Relaxed structures: Pb2SnSSe2

In Pb2SnSSe2, a fraction x of the Se atoms was replaced by Te. Every composition used one cell of 12 atoms with 4 of these sites, and the atoms and the lattice relaxed.

Pb2SnSSe2 (started in Imm2), relaxed in AM05 (VASP):
{"group": "C2", "cell": {"a": 7.331, "b": 12.72, "c": 4.231, "beta": 125.2}, "sites": [["Pb", "2a", 0, 0.333, 0], ["Pb", "2a", 0, 0.9902, 0], ["S", "2b", 0, 0.8297, 0.5], ["Se", "2b", 0, 0.1663, 0.5], ["Se", "2b", 0, 0.5095, 0.5], ["Sn", "2a", 0, 0.6714, 0]]}

Pb2SnSSe2 (Imm2), relaxed in TM (VASP):
{"group": "Imm2", "cell": {"a": 4.245, "b": 6.007, "c": 12.762}, "sites": [["Pb", "2a", 0, 0, 0.0103], ["Pb", "2a", 0, 0, 0.667], ["S", "2b", 0, 0.5, 0.6703], ["Se", "2b", 0, 0.5, 0.3334], ["Se", "2b", 0, 0.5, 0.9893], ["Sn", "2a", 0, 0, 0.3297]]}

Pb2SnSSe2 (started in Imm2), relaxed in HSE12 (our DFT code):
{"group": "C2", "cell": {"a": 7.405, "b": 12.943, "c": 4.268, "beta": 125.19}, "sites": [["Pb", "2b", 0, 0.0132, 0.5], ["Pb", "2b", 0, 0.6716, 0.5], ["S", "2a", 0, 0.1643, 0], ["Se", "2a", 0, 0.4874, 0], ["Se", "2a", 0, 0.8302, 0], ["Sn", "2b", 0, 0.3333, 0.5]]}

Pb2SnSSe2 (Imm2), relaxed in rev-vdW-DF2 (CP2K):
{"group": "Imm2", "cell": {"a": 4.338, "b": 6.14, "c": 13.056}, "sites": [["Pb", "2a", 0, 0, 0.0105], ["Pb", "2a", 0, 0, 0.6691], ["S", "2b", 0, 0.5, 0.6671], ["Se", "2b", 0, 0.5, 0.3322], ["Se", "2b", 0, 0.5, 0.9903], ["Sn", "2a", 0, 0, 0.3308]]}

Pb4Sn2S2TeSe3 (C2), relaxed in PBEsol (our DFT code) (doubtful: it relaxed to a cell whose proportions differ from the given one's by over 8%):
{"group": "C2", "cell": {"a": 7.397, "b": 12.844, "c": 7.401, "beta": 109.7}, "sites": [["Pb", "4c", 0.2423, 0.7609, 0.7562], ["Pb", "4c", 0.2429, 0.9226, 0.2476], ["S", "2a", 0, 0.4155, 0], ["S", "2b", 0, 0.921, 0.5], ["Se", "2a", 0, 0.0888, 0], ["Se", "2a", 0, 0.7383, 0], ["Se", "2b", 0, 0.5816, 0.5], ["Sn", "4c", 0.2417, 0.5736, 0.2427], ["Te", "2b", 0, 0.2406, 0.5]]}

Pb4Sn2S2TeSe3 (C2), relaxed in AM05 (VASP):
{"group": "C2", "cell": {"a": 7.413, "b": 12.876, "c": 7.414, "beta": 109.69}, "sites": [["Pb", "4c", 0.2427, 0.7616, 0.7566], ["Pb", "4c", 0.2431, 0.9233, 0.2489], ["S", "2a", 0, 0.4153, 0], ["S", "2b", 0, 0.92, 0.5], ["Se", "2a", 0, 0.088, 0], ["Se", "2a", 0, 0.7375, 0], ["Se", "2b", 0, 0.5811, 0.5], ["Sn", "4c", 0.2412, 0.5742, 0.2418], ["Te", "2b", 0, 0.2401, 0.5]]}

Pb4Sn2S2TeSe3 (C2), relaxed in HSE12 (our DFT code):
{"group": "C2", "cell": {"a": 7.477, "b": 13.157, "c": 7.485, "beta": 109.78}, "sites": [["Pb", "4c", 0.244, 0.928, 0.2551], ["Pb", "4c", 0.2455, 0.7664, 0.7579], ["S", "2a", 0, 0.4106, 0], ["S", "2b", 0, 0.9124, 0.5], ["Se", "2a", 0, 0.0835, 0], ["Se", "2a", 0, 0.7316, 0], ["Se", "2b", 0, 0.5768, 0.5], ["Sn", "4c", 0.2396, 0.5795, 0.2374], ["Te", "2b", 0, 0.2373, 0.5]]}

Pb4Sn2S2TeSe3 (C2), relaxed in HSE06 (our DFT code):
{"group": "C2", "cell": {"a": 7.483, "b": 13.145, "c": 7.491, "beta": 109.74}, "sites": [["Pb", "4c", 0.244, 0.4275, 0.7547], ["Pb", "4c", 0.2452, 0.266, 0.2578], ["S", "2a", 0, 0.4131, 0], ["S", "2b", 0, 0.9112, 0.5], ["Se", "2a", 0, 0.0773, 0], ["Se", "2b", 0, 0.2321, 0.5], ["Se", "2b", 0, 0.5838, 0.5], ["Sn", "4c", 0.2396, 0.079, 0.7378], ["Te", "2a", 0, 0.7375, 0]]}

Pb2SnSTeSe (C2), relaxed in r2SCAN (our DFT code):
{"group": "C2", "cell": {"a": 7.584, "b": 13.276, "c": 4.353, "beta": 125.02}, "sites": [["Pb", "2a", 0, 0.3187, 0], ["Pb", "2a", 0, 0.9821, 0], ["S", "2b", 0, 0.8387, 0.5], ["Se", "2b", 0, 0.1691, 0.5], ["Sn", "2a", 0, 0.6764, 0], ["Te", "2b", 0, 0.515, 0.5]]}

Pb2SnSTeSe (C2), relaxed in PBEsol (our DFT code) (doubtful: it relaxed to a cell whose proportions differ from the given one's by over 8%):
{"group": "C2", "cell": {"a": 7.489, "b": 12.949, "c": 4.3, "beta": 125.02}, "sites": [["Pb", "2a", 0, 0.3225, 0], ["Pb", "2a", 0, 0.9879, 0], ["S", "2b", 0, 0.8336, 0.5], ["Se", "2b", 0, 0.1636, 0.5], ["Sn", "2a", 0, 0.6816, 0], ["Te", "2b", 0, 0.5109, 0.5]]}

Pb2SnSTeSe (C2), relaxed in AM05 (VASP):
{"group": "C2", "cell": {"a": 7.505, "b": 12.985, "c": 4.308, "beta": 125.0}, "sites": [["Pb", "2a", 0, 0.322, 0], ["Pb", "2a", 0, 0.9874, 0], ["S", "2b", 0, 0.8339, 0.5], ["Se", "2b", 0, 0.1642, 0.5], ["Sn", "2a", 0, 0.6812, 0], ["Te", "2b", 0, 0.5113, 0.5]]}

Pb2SnSTeSe (C2), relaxed in HSE12 (our DFT code):
{"group": "C2", "cell": {"a": 7.567, "b": 13.265, "c": 4.338, "beta": 124.97}, "sites": [["Pb", "2a", 0, 0.3185, 0], ["Pb", "2a", 0, 0.9819, 0], ["S", "2b", 0, 0.8391, 0.5], ["Se", "2b", 0, 0.1694, 0.5], ["Sn", "2a", 0, 0.676, 0], ["Te", "2b", 0, 0.515, 0.5]]}

Pb2SnSTeSe (C2), relaxed in HSE06 (our DFT code):
{"group": "C2", "cell": {"a": 7.573, "b": 13.254, "c": 4.344, "beta": 124.98}, "sites": [["Pb", "2a", 0, 0.3189, 0], ["Pb", "2a", 0, 0.9823, 0], ["S", "2b", 0, 0.8385, 0.5], ["Se", "2b", 0, 0.169, 0.5], ["Sn", "2a", 0, 0.6766, 0], ["Te", "2b", 0, 0.5147, 0.5]]}

Pb2SnSTeSe (C2), relaxed in rev-vdW-DF2 (CP2K):
{"group": "C2", "cell": {"a": 7.685, "b": 13.354, "c": 4.411, "beta": 125.02}, "sites": [["Pb", "2a", 0, 0.3202, 0], ["Pb", "2a", 0, 0.985, 0], ["S", "2b", 0, 0.8376, 0.5], ["Se", "2b", 0, 0.1668, 0.5], ["Sn", "2a", 0, 0.6776, 0], ["Te", "2b", 0, 0.5128, 0.5]]}

Pb4Sn2S2Te3Se (C2), relaxed in PBEsol (our DFT code) (doubtful: it relaxed to a cell whose proportions differ from the given one's by over 8%):
{"group": "C2", "cell": {"a": 7.562, "b": 13.096, "c": 7.532, "beta": 109.86}, "sites": [["Pb", "4c", 0.2412, 0.4223, 0.7453], ["Pb", "4c", 0.2435, 0.7676, 0.7442], ["S", "2a", 0, 0.4147, 0], ["S", "2b", 0, 0.9212, 0.5], ["Se", "2b", 0, 0.5858, 0.5], ["Sn", "4c", 0.2422, 0.5686, 0.2559], ["Te", "2a", 0, 0.0878, 0], ["Te", "2a", 0, 0.7402, 0], ["Te", "2b", 0, 0.2335, 0.5]]}

Pb4Sn2S2Te3Se (C2), relaxed in AM05 (VASP):
{"group": "C2", "cell": {"a": 7.563, "b": 13.139, "c": 7.567, "beta": 109.84}, "sites": [["Pb", "4c", 0.2413, 0.9228, 0.2448], ["Pb", "4c", 0.2443, 0.2685, 0.2453], ["S", "2a", 0, 0.4206, 0], ["S", "2b", 0, 0.9139, 0.5], ["Se", "2a", 0, 0.0845, 0], ["Sn", "4c", 0.2423, 0.0693, 0.7563], ["Te", "2a", 0, 0.7332, 0], ["Te", "2b", 0, 0.2394, 0.5], ["Te", "2b", 0, 0.5873, 0.5]]}

Pb4Sn2S2Te3Se (C2), relaxed in HSE12 (our DFT code):
{"group": "C2", "cell": {"a": 7.621, "b": 13.438, "c": 7.625, "beta": 109.94}, "sites": [["Pb", "4c", 0.244, 0.9264, 0.2411], ["Pb", "4c", 0.2488, 0.2734, 0.2511], ["S", "2a", 0, 0.4151, 0], ["S", "2b", 0, 0.9087, 0.5], ["Se", "2a", 0, 0.0771, 0], ["Sn", "4c", 0.243, 0.075, 0.7568], ["Te", "2a", 0, 0.7308, 0], ["Te", "2b", 0, 0.2352, 0.5], ["Te", "2b", 0, 0.5835, 0.5]]}

Pb4Sn2S2Te3Se (C2), relaxed in HSE06 (our DFT code):
{"group": "C2", "cell": {"a": 7.626, "b": 13.421, "c": 7.633, "beta": 109.89}, "sites": [["Pb", "4c", 0.2437, 0.926, 0.2414], ["Pb", "4c", 0.2485, 0.2731, 0.2508], ["S", "2a", 0, 0.4156, 0], ["S", "2b", 0, 0.9095, 0.5], ["Se", "2a", 0, 0.0777, 0], ["Sn", "4c", 0.243, 0.0744, 0.7568], ["Te", "2a", 0, 0.7311, 0], ["Te", "2b", 0, 0.2354, 0.5], ["Te", "2b", 0, 0.5838, 0.5]]}

Pb2SnSTe2 (Imm2), relaxed in r2SCAN (our DFT code):
{"group": "Imm2", "cell": {"a": 4.433, "b": 6.316, "c": 13.52}, "sites": [["Pb", "2a", 0, 0, 0.0262], ["Pb", "2a", 0, 0, 0.6706], ["S", "2b", 0, 0.5, 0.6639], ["Sn", "2a", 0, 0, 0.3243], ["Te", "2b", 0, 0.5, 0.3327], ["Te", "2b", 0, 0.5, 0.9823]]}

Pb2SnSTe2 (started in Imm2), relaxed in HSE12 (our DFT code):
{"group": "C2", "cell": {"a": 7.693, "b": 13.482, "c": 4.411, "beta": 124.98}, "sites": [["Pb", "2a", 0, 0.3292, 0], ["Pb", "2a", 0, 0.9746, 0], ["S", "2b", 0, 0.8363, 0.5], ["Sn", "2a", 0, 0.6759, 0], ["Te", "2b", 0, 0.1668, 0.5], ["Te", "2b", 0, 0.5172, 0.5]]}

Pb2SnSTe2 (started in Imm2), relaxed in rev-vdW-DF2 (CP2K):
{"group": "C2", "cell": {"a": 7.812, "b": 13.615, "c": 4.491, "beta": 125.08}, "sites": [["Pb", "2a", 0, 0.3301, 0], ["Pb", "2a", 0, 0.9753, 0], ["S", "2b", 0, 0.8351, 0.5], ["Sn", "2a", 0, 0.6769, 0], ["Te", "2b", 0, 0.1659, 0.5], ["Te", "2b", 0, 0.5166, 0.5]]}
